Relaxed structures: Ti2Mn2Rh2GaAl

One point defect at a time was put into Ti2Mn2Rh2GaAl: Rh-on-Ti antisite (site 2 of 2); Ga vacancy. The perfect cell has 32 atoms. Its lattice was held, and the atoms relaxed.

Ti2Mn2Rh2GaAl (P-4m2), spin-polarized, relaxed in PBEsol:
{"group": "P-4m2", "cell": {"a": 4.202, "c": 5.946}, "sites": [["Al", "1d", 0, 0, 0.5], ["Ga", "1b", 0.5, 0.5, 0], ["Mn", "2g", 0, 0.5, 0.2493], ["Rh", "2g", 0, 0.5, 0.7471], ["Ti", "1a", 0, 0, 0], ["Ti", "1c", 0.5, 0.5, 0.5]]}

A neutral Rh-on-Ti antisite (site 2 of 2) in Ti2Mn2Rh2GaAl (P-4m2), 32-atom cell, spin-polarized, relaxed in PBEsol:
{"group": "I-4m2", "cell": {"a": 8.404, "c": 11.892}, "sites": [["Al", "8h", 0.2448, 0.2552, 0.25], ["Ga", "2a", 0, 0, 0], ["Ga", "2b", 0, 0, 0.5], ["Ga", "4f", 0, 0.5, 0.0031], ["Mn", "8i", 0, 0.2507, 0.8746], ["Mn", "8i", 0, 0.2565, 0.3726], ["Rh", "2c", 0, 0.5, 0.25], ["Rh", "8i", 0, 0.2424, 0.1218], ["Rh", "8i", 0, 0.2516, 0.6278], ["Ti", "2d", 0, 0.5, 0.75], ["Ti", "4e", 0, 0, 0.2537], ["Ti", "8g", 0.2462, 0.2462, 0.5]]}

A neutral Rh-on-Ti antisite (site 2 of 2) in Ti2Mn2Rh2GaAl (P-4m2), 32-atom cell, spin-polarized, relaxed in r2SCAN (doubtful):
{"group": "I-4m2", "cell": {"a": 8.526, "c": 11.885}, "sites": [["Al", "8h", 0.2477, 0.2523, 0.25], ["Ga", "2a", 0, 0, 0], ["Ga", "2b", 0, 0, 0.5], ["Ga", "4f", 0, 0.5, 0.003], ["Mn", "8i", 0, 0.2521, 0.1248], ["Mn", "8i", 0, 0.2587, 0.6272], ["Rh", "2d", 0, 0.5, 0.75], ["Rh", "8i", 0, 0.2404, 0.8754], ["Rh", "8i", 0, 0.2481, 0.3714], ["Ti", "2c", 0, 0.5, 0.25], ["Ti", "4e", 0, 0, 0.2481], ["Ti", "8g", 0.2444, 0.2444, 0]]}

A neutral Ga vacancy in Ti2Mn2Rh2GaAl (P-4m2), 32-atom cell, spin-polarized, relaxed in PBEsol:
{"group": "I-4m2", "cell": {"a": 8.404, "c": 11.892}, "sites": [["Al", "8h", 0.2442, 0.2558, 0.25], ["Ga", "2b", 0, 0, 0.5], ["Ga", "4f", 0, 0.5, 0.0057], ["Mn", "8i", 0, 0.2315, 0.8846], ["Mn", "8i", 0, 0.2491, 0.3757], ["Rh", "8i", 0, 0.2406, 0.1216], ["Rh", "8i", 0, 0.2549, 0.6287], ["Ti", "2c", 0, 0.5, 0.25], ["Ti", "2d", 0, 0.5, 0.75], ["Ti", "4e", 0, 0, 0.2577], ["Ti", "8g", 0.2423, 0.2423, 0.5]]}

A neutral Ga vacancy in Ti2Mn2Rh2GaAl (P-4m2), 32-atom cell, spin-polarized, relaxed in r2SCAN:
{"group": "I-4m2", "cell": {"a": 8.526, "c": 11.885}, "sites": [["Al", "8g", 0.243, 0.243, 0.5], ["Ga", "2c", 0, 0.5, 0.25], ["Ga", "4e", 0, 0, 0.2558], ["Mn", "8i", 0, 0.2512, 0.3737], ["Mn", "8i", 0, 0.2788, 0.8603], ["Rh", "8i", 0, 0.246, 0.1206], ["Rh", "8i", 0, 0.2565, 0.6275], ["Ti", "2a", 0, 0, 0], ["Ti", "2b", 0, 0, 0.5], ["Ti", "4f", 0, 0.5, 0.0109], ["Ti", "8h", 0.2374, 0.2626, 0.25]]}
